Relaxed structures: Ba2AgIn3Sn4

In Ba2AgIn3Sn4, one Sn atom in 12 (site 1 of 3) was replaced by Al or Ga. All runs used one cell of 30 atoms, in which the atoms and the lattice relaxed.

Ba2AgIn3Sn4 (C222), relaxed in PBEsol:
{"group": "C222", "cell": {"a": 7.187, "b": 7.23, "c": 11.288}, "sites": [["Ag", "2a", 0, 0, 0], ["Ba", "4k", 0.25, 0.25, 0.7616], ["In", "2b", 0, 0.5, 0], ["In", "4k", 0.25, 0.25, 0.3687], ["Sn", "2c", 0, 0.5, 0.5], ["Sn", "2d", 0, 0, 0.5], ["Sn", "4k", 0.25, 0.25, 0.1209]]}

Ba2AgIn3Sn4 (C222), relaxed in HSE06:
{"group": "C222", "cell": {"a": 7.234, "b": 7.349, "c": 11.44}, "sites": [["Ag", "2a", 0, 0, 0], ["Ba", "4k", 0.25, 0.25, 0.7601], ["In", "2b", 0, 0.5, 0], ["In", "4k", 0.25, 0.25, 0.3701], ["Sn", "2c", 0, 0.5, 0.5], ["Sn", "2d", 0, 0, 0.5], ["Sn", "4k", 0.25, 0.25, 0.1235]]}

Al substituting for Sn (site 1 of 3) in Ba2AgIn3Sn4 (C222), 1 in 12, relaxed in PBEsol:
{"group": "C222", "cell": {"a": 7.134, "b": 21.342, "c": 11.392}, "sites": [["Ag", "2a", 0, 0, 0], ["Ag", "4g", 0, 0.3322, 0], ["Al", "2c", 0, 0.5, 0.5], ["Ba", "4k", 0.25, 0.25, 0.2433], ["Ba", "8l", 0.2475, 0.0833, 0.7631], ["In", "2b", 0, 0.5, 0], ["In", "4g", 0, 0.1684, 0], ["In", "4k", 0.25, 0.25, 0.6272], ["In", "8l", 0.2337, 0.4221, 0.368], ["Sn", "2d", 0, 0, 0.5], ["Sn", "4h", 0, 0.1612, 0.5], ["Sn", "4h", 0, 0.3348, 0.5], ["Sn", "4k", 0.25, 0.25, 0.8738], ["Sn", "8l", 0.2494, 0.0842, 0.1225]]}

Al substituting for Sn (site 1 of 3) in Ba2AgIn3Sn4 (C222), 1 in 12, relaxed in HSE06:
{"group": "C222", "cell": {"a": 7.21, "b": 21.566, "c": 11.559}, "sites": [["Ag", "2a", 0, 0, 0], ["Ag", "4g", 0, 0.3326, 0], ["Al", "2c", 0, 0.5, 0.5], ["Ba", "4k", 0.25, 0.25, 0.2433], ["Ba", "8l", 0.2476, 0.0832, 0.7617], ["In", "2b", 0, 0.5, 0], ["In", "4g", 0, 0.1678, 0], ["In", "4k", 0.25, 0.25, 0.6273], ["In", "8l", 0.2342, 0.4217, 0.3695], ["Sn", "2d", 0, 0, 0.5], ["Sn", "4h", 0, 0.1617, 0.5], ["Sn", "4h", 0, 0.3345, 0.5], ["Sn", "4k", 0.25, 0.25, 0.8725], ["Sn", "8l", 0.2496, 0.0839, 0.1254]]}

Ga substituting for Sn (site 1 of 3) in Ba2AgIn3Sn4 (C222), 1 in 12, relaxed in PBEsol:
{"group": "C222", "cell": {"a": 7.135, "b": 21.358, "c": 11.372}, "sites": [["Ag", "2a", 0, 0, 0], ["Ag", "4g", 0, 0.3332, 0], ["Ba", "4k", 0.25, 0.25, 0.2412], ["Ba", "8l", 0.248, 0.0832, 0.7614], ["Ga", "2c", 0, 0.5, 0.5], ["In", "2b", 0, 0.5, 0], ["In", "4g", 0, 0.1669, 0], ["In", "4k", 0.25, 0.25, 0.6295], ["In", "8l", 0.2339, 0.4218, 0.3702], ["Sn", "2d", 0, 0, 0.5], ["Sn", "4h", 0, 0.1623, 0.5], ["Sn", "4h", 0, 0.3338, 0.5], ["Sn", "4k", 0.25, 0.25, 0.8763], ["Sn", "8l", 0.2499, 0.0835, 0.1239]]}

Ga substituting for Sn (site 1 of 3) in Ba2AgIn3Sn4 (C222), 1 in 12, relaxed in HSE06:
{"group": "C222", "cell": {"a": 7.217, "b": 21.579, "c": 11.542}, "sites": [["Ag", "2a", 0, 0, 0], ["Ag", "4g", 0, 0.3331, 0], ["Ba", "4k", 0.25, 0.25, 0.2422], ["Ba", "8l", 0.2482, 0.0832, 0.7604], ["Ga", "2c", 0, 0.5, 0.5], ["In", "2b", 0, 0.5, 0], ["In", "4g", 0, 0.167, 0], ["In", "4k", 0.25, 0.25, 0.6283], ["In", "8l", 0.2355, 0.4214, 0.3707], ["Sn", "2d", 0, 0, 0.5], ["Sn", "4h", 0, 0.1626, 0.5], ["Sn", "4h", 0, 0.3341, 0.5], ["Sn", "4k", 0.25, 0.25, 0.8735], ["Sn", "8l", 0.2499, 0.0835, 0.1261]]}
